Relaxed structures: TiPtGa

In TiPtGa, one Ti atom in 12 was replaced by Zr, Hf or Ta. All runs used one cell of 36 atoms, in which the atoms and the lattice relaxed.

TiPtGa (P63/mmc), relaxed in r2SCAN (VASP):
{"group": "P6_3/mmc", "cell": {"a": 4.385, "c": 5.481}, "sites": [["Ga", "2d", "1/3", "2/3", 0.75], ["Pt", "2c", "1/3", "2/3", 0.25], ["Ti", "2a", 0, 0, 0]]}

TiPtGa (P63/mmc), relaxed in PBEsol (VASP):
{"group": "P6_3/mmc", "cell": {"a": 4.376, "c": 5.385}, "sites": [["Ga", "2d", "1/3", "2/3", 0.75], ["Pt", "2c", "1/3", "2/3", 0.25], ["Ti", "2a", 0, 0, 0]]}

Zr substituting for Ti in TiPtGa (P63/mmc), 1 in 12, relaxed in r2SCAN (VASP):
{"group": "P-31m", "cell": {"a": 7.603, "c": 11.071}, "sites": [["Ga", "6k", 0, 0.3341, 0.1284], ["Ga", "6k", 0, 0.3354, 0.6249], ["Pt", "6k", 0, 0.3325, 0.3769], ["Pt", "6k", 0, 0.3354, 0.8719], ["Ti", "1b", 0, 0, 0.5], ["Ti", "2c", "1/3", "2/3", 0], ["Ti", "2d", "1/3", "2/3", 0.5], ["Ti", "2e", 0, 0, 0.2629], ["Ti", "4h", "1/3", "2/3", 0.2489], ["Zr", "1a", 0, 0, 0]]}

Zr substituting for Ti in TiPtGa (P63/mmc), 1 in 12, relaxed in PBEsol (VASP):
{"group": "P-31m", "cell": {"a": 7.592, "c": 10.859}, "sites": [["Ga", "6k", 0, 0.334, 0.8723], ["Ga", "6k", 0, 0.335, 0.3751], ["Pt", "6k", 0, 0.3328, 0.6234], ["Pt", "6k", 0, 0.3356, 0.1275], ["Ti", "1b", 0, 0, 0.5], ["Ti", "2c", "1/3", "2/3", 0], ["Ti", "2d", "1/3", "2/3", 0.5], ["Ti", "2e", 0, 0, 0.2616], ["Ti", "4h", "1/3", "2/3", 0.2487], ["Zr", "1a", 0, 0, 0]]}

Hf substituting for Ti in TiPtGa (P63/mmc), 1 in 12, relaxed in r2SCAN (VASP):
{"group": "P-31m", "cell": {"a": 7.593, "c": 11.083}, "sites": [["Ga", "6k", 0, 0.3349, 0.1286], ["Ga", "6k", 0, 0.3353, 0.6245], ["Hf", "1a", 0, 0, 0], ["Pt", "6k", 0, 0.3327, 0.3761], ["Pt", "6k", 0, 0.3332, 0.8736], ["Ti", "1b", 0, 0, 0.5], ["Ti", "2c", "1/3", "2/3", 0], ["Ti", "2d", "1/3", "2/3", 0.5], ["Ti", "2e", 0, 0, 0.2634], ["Ti", "4h", "1/3", "2/3", 0.2485]]}

Hf substituting for Ti in TiPtGa (P63/mmc), 1 in 12, relaxed in PBEsol (VASP):
{"group": "P-31m", "cell": {"a": 7.583, "c": 10.873}, "sites": [["Ga", "6k", 0, 0.3346, 0.128], ["Ga", "6k", 0, 0.3353, 0.625], ["Hf", "1a", 0, 0, 0], ["Pt", "6k", 0, 0.3327, 0.3764], ["Pt", "6k", 0, 0.3337, 0.8737], ["Ti", "1b", 0, 0, 0.5], ["Ti", "2c", "1/3", "2/3", 0], ["Ti", "2d", "1/3", "2/3", 0.5], ["Ti", "2e", 0, 0, 0.2632], ["Ti", "4h", "1/3", "2/3", 0.2476]]}

Ta substituting for Ti in TiPtGa (P63/mmc), 1 in 12, relaxed in r2SCAN (VASP):
{"group": "P-31m", "cell": {"a": 7.59, "c": 11.021}, "sites": [["Ga", "6k", 0, 0.333, 0.6252], ["Ga", "6k", 0, 0.3349, 0.1265], ["Pt", "6k", 0, 0.3332, 0.3752], ["Pt", "6k", 0, 0.3336, 0.8754], ["Ta", "1a", 0, 0, 0], ["Ti", "1b", 0, 0, 0.5], ["Ti", "2c", "1/3", "2/3", 0], ["Ti", "2d", "1/3", "2/3", 0.5], ["Ti", "2e", 0, 0, 0.248], ["Ti", "4h", "1/3", "2/3", 0.2519]]}

Ta substituting for Ti in TiPtGa (P63/mmc), 1 in 12, relaxed in PBEsol (VASP):
{"group": "P-31m", "cell": {"a": 7.572, "c": 10.84}, "sites": [["Ga", "6k", 0, 0.333, 0.375], ["Ga", "6k", 0, 0.3348, 0.8737], ["Pt", "6k", 0, 0.3333, 0.6248], ["Pt", "6k", 0, 0.3336, 0.1248], ["Ta", "1a", 0, 0, 0], ["Ti", "1b", 0, 0, 0.5], ["Ti", "2c", "1/3", "2/3", 0], ["Ti", "2d", "1/3", "2/3", 0.5], ["Ti", "2e", 0, 0, 0.2495], ["Ti", "4h", "1/3", "2/3", 0.2521]]}
